Relaxed structures: Ti3Ni2

Films of Ti3Ni2 were cut with (110) or (101) faces. Each has the bulk's composition, and bare surfaces. Indices refer to the conventional cell of the ordered crystal (P4/mmm). On the cubic axes of the simpler crystal in which Ti and Ni aren't told apart, (110) is of the type {110} and (101) is of the type {510}. The in-plane lattice was held at the bulk's, and all atoms relaxed.

Ti3Ni2 (P4/mmm), relaxed in PBEsol:
{"group": "P4/mmm", "cell": {"a": 2.961, "c": 15.708}, "sites": [["Ni", "2h", 0.5, 0.5, 0.0991], ["Ni", "2h", 0.5, 0.5, 0.2833], ["Ti", "1a", 0, 0, 0], ["Ti", "1d", 0.5, 0.5, 0.5], ["Ti", "2g", 0, 0, 0.1898], ["Ti", "2g", 0, 0, 0.3813]]}

The (110) surface of Ti3Ni2 (P4/mmm), 8.4 Å film, relaxed in r2SCAN:
40
Lattice="15.8575 0 0 0 4.2152 0 0 0 19.2807" pbc="T T F"
Ti 0 2.108 6.142
Ti 2.897 2.108 6.204
Ti 12.96 2.108 6.204
Ni 1.428 0 6.571
Ni 14.429 0 6.571
Ni 4.326 0 6.693
Ni 11.532 0 6.693
Ti 5.833 2.108 6.725
Ti 10.024 2.108 6.725
Ti 7.929 0 6.821
Ni 1.366 2.108 8.167
Ni 14.492 2.108 8.167
Ni 4.046 2.108 8.282
Ni 11.812 2.108 8.282
Ti 0 0 8.6
Ti 2.844 0 8.601
Ti 13.013 0 8.601
Ti 7.929 2.108 8.629
Ti 5.883 0 8.677
Ti 9.975 0 8.677
Ti 5.883 2.108 10.604
Ti 9.975 2.108 10.604
Ti 7.929 0 10.652
Ti 0 2.108 10.681
Ti 2.844 2.108 10.68
Ti 13.013 2.108 10.68
Ni 4.046 0 10.999
Ni 11.812 0 10.999
Ni 1.366 0 11.114
Ni 14.492 0 11.114
Ti 7.929 2.108 12.459
Ti 5.833 0 12.556
Ti 10.024 0 12.556
Ni 4.326 2.108 12.588
Ni 11.532 2.108 12.588
Ni 1.428 2.108 12.71
Ni 14.429 2.108 12.71
Ti 0 0 13.139
Ti 2.897 0 13.077
Ti 12.96 0 13.077

The (110) surface of Ti3Ni2 (P4/mmm), 8.4 Å film, relaxed in PBEsol:
40
Lattice="15.7074 0 0 0 4.1872 0 0 0 19.2807" pbc="T T F"
Ti 0 2.094 6.156
Ti 2.88 2.094 6.231
Ti 12.827 2.094 6.231
Ni 1.421 0 6.583
Ni 14.287 0 6.583
Ni 4.299 0 6.711
Ni 11.408 0 6.711
Ti 5.803 2.094 6.73
Ti 9.904 2.094 6.73
Ti 7.854 0 6.847
Ni 1.361 2.094 8.184
Ni 14.347 2.094 8.184
Ni 4.04 2.094 8.313
Ni 11.667 2.094 8.313
Ti 0 0 8.615
Ti 2.811 0 8.611
Ti 12.896 0 8.611
Ti 7.854 2.094 8.636
Ti 5.841 0 8.682
Ti 9.867 0 8.682
Ti 7.854 0 10.645
Ti 5.841 2.094 10.599
Ti 9.867 2.094 10.599
Ti 0 2.094 10.666
Ti 2.811 2.094 10.67
Ti 12.896 2.094 10.67
Ni 4.04 0 10.968
Ni 11.667 0 10.968
Ni 1.361 0 11.097
Ni 14.347 0 11.097
Ti 7.854 2.094 12.434
Ti 5.803 0 12.551
Ti 9.904 0 12.551
Ni 4.299 2.094 12.57
Ni 11.408 2.094 12.57
Ni 1.421 2.094 12.697
Ni 14.287 2.094 12.697
Ti 2.88 0 13.05
Ti 12.827 0 13.05
Ti 0 0 13.124

The (101) surface of Ti3Ni2 (P4/mmm), 8.7 Å film, spin-polarized, relaxed in r2SCAN:
30
Lattice="16.1352 0 0 0 2.9806 0 0 0 21.1524" pbc="T T F"
Ti 9.681 0 6.559
Ni 1.546 1.49 6.749
Ti 12.748 0 7.09
Ni 4.111 1.49 7.289
Ti 15.797 0 7.574
Ti 7.472 1.49 7.642
Ni 10.64 1.49 8.1
Ti 2.44 0 8.441
Ni 14.24 1.49 8.799
Ti 5.286 0 8.855
Ti 9.03 0 9.387
Ti 12.173 0 9.654
Ni 0.695 1.49 9.677
Ni 3.411 1.49 10.284
Ti 15.028 0 10.576
Ti 6.961 1.49 10.576
Ni 10.51 1.49 10.869
Ti 1.748 0 11.499
Ni 13.226 1.49 11.476
Ti 4.891 0 11.765
Ti 8.635 0 12.298
Ni 15.817 1.49 12.354
Ti 11.481 0 12.712
Ni 3.281 1.49 13.052
Ti 6.449 1.49 13.511
Ti 14.26 0 13.578
Ni 9.81 1.49 13.863
Ti 1.173 0 14.062
Ni 12.376 1.49 14.403
Ti 4.241 0 14.593

The (101) surface of Ti3Ni2 (P4/mmm), 8.7 Å film, spin-polarized, relaxed in PBEsol:
30
Lattice="15.984 0 0 0 2.9608 0 0 0 21.1524" pbc="T T F"
Ti 9.579 0 6.616
Ni 1.575 1.48 6.74
Ni 4.159 1.48 7.241
Ti 12.569 0 7.275
Ti 15.719 0 7.576
Ti 7.412 1.48 7.636
Ni 10.568 1.48 8.169
Ti 2.527 0 8.396
Ni 14.097 1.48 8.724
Ti 5.329 0 8.828
Ti 8.91 0 9.408
Ni 0.683 1.48 9.515
Ti 12.039 0 9.809
Ni 3.489 1.48 10.227
Ti 14.887 0 10.576
Ti 6.895 1.48 10.576
Ni 10.302 1.48 10.925
Ti 1.752 0 11.343
Ni 13.107 1.48 11.638
Ti 4.88 0 11.745
Ti 8.461 0 12.325
Ni 15.678 1.48 12.428
Ti 11.264 0 12.757
Ni 3.223 1.48 12.984
Ti 6.379 1.48 13.516
Ti 14.056 0 13.576
Ti 1.222 0 13.877
Ni 9.632 1.48 13.911
Ni 12.216 1.48 14.413
Ti 4.212 0 14.536
